Relaxed structures: Hf2SSe3

A uniaxial stress strained Hf2SSe3 along [11-20]. Positive strain is tensile. The atoms and the rest of the lattice relaxed, so that the only stress is the imposed one.

Hf2SSe3 (P3m1), -1.2% uniaxial strain along [11-20], relaxed in PBE+D3(BJ) (VASP):
{"group": "Cm", "cell": {"a": 6.399, "b": 3.642, "c": 12.025, "beta": 90.24}, "sites": [["Hf", "2a", 0, 0, 0.0021], ["Hf", "2a", 0.4997, 0.5, 0.4915], ["S", "2a", 0.1669, 0.5, 0.3754], ["Se", "2a", 0.1669, 0.5, 0.8687], ["Se", "2a", 0.3331, 0, 0.1354], ["Se", "2a", 0.3333, 0, 0.6269]]}

Hf2SSe3 (P3m1), +1.2% uniaxial strain along [11-20], relaxed in PBE+D3(BJ) (VASP):
{"group": "Cm", "cell": {"a": 6.369, "b": 3.73, "c": 11.978, "beta": 90.25}, "sites": [["Hf", "2a", 0, 0, 0.002], ["Hf", "2a", 0.4997, 0.5, 0.4914], ["S", "2a", 0.3335, 0, 0.3764], ["Se", "2a", 0.1665, 0.5, 0.1346], ["Se", "2a", 0.1668, 0.5, 0.6261], ["Se", "2a", 0.3334, 0, 0.8694]]}

Hf2SSe3 (P3m1), +2.4% uniaxial strain along [11-20], relaxed in PBE+D3(BJ) (VASP):
{"group": "Cm", "cell": {"a": 6.354, "b": 3.775, "c": 11.953, "beta": 90.51}, "sites": [["Hf", "2a", 0.0001, 0, 0.002], ["Hf", "2a", 0.4994, 0.5, 0.4914], ["S", "2a", 0.3336, 0, 0.3768], ["Se", "2a", 0.1665, 0.5, 0.1343], ["Se", "2a", 0.1668, 0.5, 0.6257], ["Se", "2a", 0.3336, 0, 0.8698]]}

Hf2SSe3 (P3m1), +2.4% uniaxial strain along [11-20], other dimensions held, relaxed in PBE+D3(BJ) (VASP):
{"group": "Cm", "cell": {"a": 6.385, "b": 3.775, "c": 12.002, "beta": 90.0}, "sites": [["Hf", "2a", 0.4998, 0.5, 0.5086], ["Hf", "2a", 0.4999, 0.5, 0.998], ["S", "2a", 0.3353, 0, 0.6224], ["Se", "2a", 0.1646, 0.5, 0.8665], ["Se", "2a", 0.1654, 0.5, 0.375], ["Se", "2a", 0.335, 0, 0.1295]]}
